Relaxed structures: HfZr2O6

Hydrostatic pressure was applied to HfZr2O6. The atoms and the lattice relaxed at each pressure.

HfZr2O6 (Immm), at 1.5 GPa, relaxed in PBEsol (VASP):
{"group": "Immm", "cell": {"a": 3.565, "b": 5.042, "c": 10.695}, "sites": [["Hf", "2c", 0, 0, 0.5], ["O", "4g", 0, 0.2525, 0], ["O", "8l", 0, 0.2488, 0.3344], ["Zr", "4i", 0, 0, 0.1663]]}

HfZr2O6 (Immm), at 3 GPa, relaxed in PBEsol (VASP):
{"group": "Immm", "cell": {"a": 3.559, "b": 5.033, "c": 10.675}, "sites": [["Hf", "2c", 0, 0, 0.5], ["O", "4g", 0, 0.2524, 0], ["O", "8l", 0, 0.2488, 0.3344], ["Zr", "4i", 0, 0, 0.1663]]}

HfZr2O6 (Immm), at 4.5 GPa, relaxed in PBEsol (VASP):
{"group": "Immm", "cell": {"a": 3.552, "b": 5.024, "c": 10.656}, "sites": [["Hf", "2c", 0, 0, 0.5], ["O", "4g", 0, 0.2524, 0], ["O", "8l", 0, 0.2488, 0.3343], ["Zr", "4i", 0, 0, 0.1663]]}
